Magnetic moments of KS2VO7 (P1)

The starting structure is that of RbFeSe2O7 (R-3m), with Fe replaced by V, Rb replaced by K, and Se replaced by S.

VASP relaxed the atoms and the lattice in PBE+U, with PBE PAW potentials (O, S, K_sv, V_pv), a 520 eV cutoff, Gaussian smearing of 0.05 eV, U = 3.25 eV on V d and 5×5×5 k-points along the computed cell's own vectors. r2SCAN was run once at that geometry, with no U, from the same starting spins. The spins are collinear and spin–orbit coupling is left out, so no moment has an orbital part. An atom's moment is the part within a sphere round it, so the atoms' moments needn't add up to the cell's. In a test, such moments on V to Ni lay typically 0.2 to 0.4 μB from measured ordered moments. In a test, a search of spin orders like the one below ended with antiparallel spins for three in four known antiferromagnets, and with parallel ones for seven in eight ferromagnets.

Computing times, on virtual CPUs of a shared Intel Xeon server
Method | k-points | Work | Runs | Total CPU time
PBE+U (VASP) | 5×5×5 | 1 cell of 22 atoms, relaxed | 35 | 68 h
r2SCAN (VASP) | 5×5×5 | 1 cell of 22 atoms, fixed geometry | 1 | 24 h
A total includes any relaxation, mostly from another method's geometry, and further runs for band edges, spin states, other properties or references, whose cells and meshes can differ.

The relaxed crystal lies within 0.1 Å of the higher symmetry C2. In a test of crystals so near a higher symmetry, about one in twenty had stopped over 1 meV per atom short of its minimum. The PBE+U formation energy is against the pure elements, each relaxed by the same method but with no U on V. It includes the fitted corrections of Wang et al. (2021) that the Materials Project uses: −0.687 eV for each O and −1.700 eV for each V. In a test on known compounds, such values lay typically 0.05 eV per atom from measured enthalpies, and over 0.18 in one case of ten. It doesn't show whether the crystal is stable against other compounds.

Net spin moment of the 22-atom cell: PBE+U gives 4.00 μB, r2SCAN gives 4.00 μB
Formation energy: PBE+U gives −2.112 eV/atom
Volume: PBE+U gives 15.03 Å³ per atom

In PBE+U the state given has parallel spins, and a gap at the computed k-points. Its spins started with sizes of 3 μB on V. The crystal was first relaxed from a start with parallel spins, and one other pattern of signs was then tried at that geometry. The first state was taken further. The other had antiparallel spins that cancel, and lay within 1 meV per atom of V of it, above or below. So small a difference leaves the true order open. While the symmetry was kept, the lowest of these states had partly filled d levels and no gap. So it was relaxed again with no symmetry, which lets the d orbitals fill otherwise. That lowered it by 42 meV per atom, and gave the structure and values here. The orders weren't compared again. Any distortions of under 0.02 Å were then averaged out. The crystal started in the space group R-3m and ended in P1. That change may belong to this one state at 0 K, and need not be seen in a sample.

The crystal is triclinic, P1 (No. 1), with a = 5.233 Å, b = 5.234 Å, c = 14.240 Å, α = 100.1°, β = 90.4°, γ = 119.9°. These and the sites are of the conventional cell, and the computed one has 22 atoms.

Element | Site | Position | Spin moment in PBE+U (μB) | Spin moment in r2SCAN (μB)
O | 1a | 0.1938, 0.4638, 0.1846 | 0.00 | 0.00
O | 1a | 0.0766, 0.5949, 0.6243 | −0.01 | −0.02
O | 1a | 0.9668, 0.4460, 0.3747 | −0.01 | −0.02
O | 1a | 0.9647, 0.9039, 0.3752 | −0.01 | −0.01
O | 1a | 0.0719, 0.1267, 0.6287 | 0.00 | 0.01
O | 1a | 0.2835, 0.0115, 0.8141 | 0.00 | 0.00
O | 1a | 0.4931, 0.4347, 0.3701 | 0.00 | 0.01
O | 1a | 0.6860, 0.3406, 0.9397 | 0.00 | 0.00
O | 1a | 0.6529, 0.9461, 0.2230 | 0.00 | 0.01
O | 1a | 0.7505, 0.0101, 0.8135 | 0.00 | 0.00
O | 1a | 0.1923, 0.9312, 0.1854 | 0.00 | 0.00
O | 1a | 0.5350, 0.5944, 0.6240 | −0.01 | −0.02
O | 1a | 0.4005, 0.7439, 0.0596 | 0.00 | 0.00
O | 1a | 0.7280, 0.4342, 0.7766 | 0.00 | 0.01
S | 1a | 0.3654, 0.7729, 0.1615 | 0.00 | 0.01
S | 1a | 0.2430, 0.4666, 0.6743 | 0.01 | 0.01
S | 1a | 0.6155, 0.2063, 0.8376 | 0.00 | 0.01
S | 1a | 0.7881, 0.5624, 0.3247 | 0.01 | 0.01
K | 1a | 0.0107, 0.0097, 0.9994 | 0.00 | 0.00
K | 1a | 0.5062, 0.0044, 0.4994 | 0.00 | 0.00
V | 1a | 0.0891, 0.1940, 0.2855 | 1.90 | 1.87
V | 1a | 0.9138, 0.8070, 0.7134 | 1.90 | 1.87